Relaxed structures: BaPd3Ga2

In BaPd3Ga2, every Pd atom was replaced by Ni or Au. Each began in the structure of BaPd3Ga2, and the atoms and the lattice relaxed within its symmetry.

BaPd3Ga2 (P6/mmm), relaxed in LDA (Quantum ESPRESSO):
{"group": "P6/mmm", "cell": {"a": 5.669, "c": 3.917}, "sites": [["Ba", "1a", 0, 0, 0], ["Ga", "2c", "1/3", "2/3", 0], ["Pd", "3g", 0, 0.5, 0.5]]}

BaPd3Ga2 (P6/mmm), relaxed in BEEF-vdW (VASP):
{"group": "P6/mmm", "cell": {"a": 5.878, "c": 4.052}, "sites": [["Ba", "1a", 0, 0, 0], ["Ga", "2c", "1/3", "2/3", 0], ["Pd", "3g", 0, 0.5, 0.5]]}

BaPd3Ga2 (P6/mmm), relaxed in HSE06 (our DFT code):
{"group": "P6/mmm", "cell": {"a": 5.87, "c": 3.906}, "sites": [["Ba", "1a", 0, 0, 0], ["Ga", "2c", "1/3", "2/3", 0], ["Pd", "3g", 0, 0.5, 0.5]]}

BaPd3Ga2 (P6/mmm), relaxed in AM05 (SIESTA):
{"group": "P6/mmm", "cell": {"a": 5.717, "c": 3.993}, "sites": [["Ba", "1a", 0, 0, 0], ["Ga", "2c", "1/3", "2/3", 0], ["Pd", "3g", 0, 0.5, 0.5]]}

BaNi3Ga2 (P6/mmm), relaxed in LDA (Quantum ESPRESSO):
{"group": "P6/mmm", "cell": {"a": 5.411, "c": 3.686}, "sites": [["Ba", "1a", 0, 0, 0], ["Ga", "2c", "1/3", "2/3", 0], ["Ni", "3g", 0, 0.5, 0.5]]}

BaNi3Ga2 (P6/mmm), relaxed in BEEF-vdW (VASP):
{"group": "P6/mmm", "cell": {"a": 5.6, "c": 3.827}, "sites": [["Ba", "1a", 0, 0, 0], ["Ga", "2c", "1/3", "2/3", 0], ["Ni", "3g", 0, 0.5, 0.5]]}

BaNi3Ga2 (P6/mmm), relaxed in r2SCAN (our DFT code):
{"group": "P6/mmm", "cell": {"a": 5.525, "c": 3.745}, "sites": [["Ba", "1a", 0, 0, 0], ["Ga", "2c", "1/3", "2/3", 0], ["Ni", "3g", 0, 0.5, 0.5]]}

BaNi3Ga2 (P6/mmm), relaxed in HSE06 (our DFT code):
{"group": "P6/mmm", "cell": {"a": 5.611, "c": 3.669}, "sites": [["Ba", "1a", 0, 0, 0], ["Ga", "2c", "1/3", "2/3", 0], ["Ni", "3g", 0, 0.5, 0.5]]}

BaNi3Ga2 (P6/mmm), relaxed in AM05 (SIESTA):
{"group": "P6/mmm", "cell": {"a": 5.417, "c": 3.772}, "sites": [["Ba", "1a", 0, 0, 0], ["Ga", "2c", "1/3", "2/3", 0], ["Ni", "3g", 0, 0.5, 0.5]]}

BaAu3Ga2 (P6/mmm), relaxed in LDA (Quantum ESPRESSO):
{"group": "P6/mmm", "cell": {"a": 6.051, "c": 3.876}, "sites": [["Au", "3g", 0, 0.5, 0.5], ["Ba", "1a", 0, 0, 0], ["Ga", "2c", "1/3", "2/3", 0]]}

BaAu3Ga2 (P6/mmm), relaxed in BEEF-vdW (VASP):
{"group": "P6/mmm", "cell": {"a": 6.303, "c": 4.062}, "sites": [["Au", "3g", 0, 0.5, 0.5], ["Ba", "1a", 0, 0, 0], ["Ga", "2c", "1/3", "2/3", 0]]}

BaAu3Ga2 (P6/mmm), relaxed in HSE06 (our DFT code):
{"group": "P6/mmm", "cell": {"a": 6.083, "c": 4.088}, "sites": [["Au", "3g", 0, 0.5, 0.5], ["Ba", "1a", 0, 0, 0], ["Ga", "2c", "1/3", "2/3", 0]]}

BaAu3Ga2 (P6/mmm), relaxed in AM05 (SIESTA):
{"group": "P6/mmm", "cell": {"a": 5.978, "c": 4.095}, "sites": [["Au", "3g", 0, 0.5, 0.5], ["Ba", "1a", 0, 0, 0], ["Ga", "2c", "1/3", "2/3", 0]]}

BaAu3Ga2 (P6/mmm), held on the lattice of BaPd3Ga2, relaxed in PBEsol (our DFT code):
{"group": "P6/mmm", "cell": {"a": 5.713, "c": 3.967}, "sites": [["Au", "3g", 0, 0.5, 0.5], ["Ba", "1a", 0, 0, 0], ["Ga", "2c", "1/3", "2/3", 0]]}

BaAu3Ga2 (P6/mmm), held on the lattice of BaPd3Ga2, relaxed in LDA (Quantum ESPRESSO):
{"group": "P6/mmm", "cell": {"a": 5.669, "c": 3.917}, "sites": [["Au", "3g", 0, 0.5, 0.5], ["Ba", "1a", 0, 0, 0], ["Ga", "2c", "1/3", "2/3", 0]]}

BaAu3Ga2 (P6/mmm), held on the lattice of BaPd3Ga2, relaxed in BEEF-vdW (VASP):
{"group": "P6/mmm", "cell": {"a": 5.878, "c": 4.052}, "sites": [["Au", "3g", 0, 0.5, 0.5], ["Ba", "1a", 0, 0, 0], ["Ga", "2c", "1/3", "2/3", 0]]}

BaAu3Ga2 (P6/mmm), held on the lattice of BaPd3Ga2, relaxed in r2SCAN (our DFT code):
{"group": "P6/mmm", "cell": {"a": 5.792, "c": 3.971}, "sites": [["Au", "3g", 0, 0.5, 0.5], ["Ba", "1a", 0, 0, 0], ["Ga", "2c", "1/3", "2/3", 0]]}

BaAu3Ga2 (P6/mmm), held on the lattice of BaPd3Ga2, relaxed in HSE06 (our DFT code):
{"group": "P6/mmm", "cell": {"a": 5.872, "c": 3.906}, "sites": [["Au", "3g", 0, 0.5, 0.5], ["Ba", "1a", 0, 0, 0], ["Ga", "2c", "1/3", "2/3", 0]]}

BaAu3Ga2 (P6/mmm), held on the lattice of BaPd3Ga2, relaxed in AM05 (SIESTA):
{"group": "P6/mmm", "cell": {"a": 5.717, "c": 3.993}, "sites": [["Au", "3g", 0, 0.5, 0.5], ["Ba", "1a", 0, 0, 0], ["Ga", "2c", "1/3", "2/3", 0]]}
